Relaxed structures: TaPt2Se6

In TaPt2Se6, every Ta atom was replaced by V, Nb or Mo. Each began in the structure of TaPt2Se6, and the atoms and the lattice relaxed within its symmetry.

VPt2Se6 (P-3m1), held on the lattice of TaPt2Se6, spin-polarized, relaxed in rev-vdW-DF2 (VASP):
{"group": "P-3m1", "cell": {"a": 3.672, "c": 16.845}, "sites": [["Pt", "2c", 0, 0, 0.3295], ["Se", "2d", "1/3", "2/3", 0.0847], ["Se", "2d", "1/3", "2/3", 0.4105], ["Se", "2d", "1/3", "2/3", 0.7511], ["V", "1a", 0, 0, 0]]}
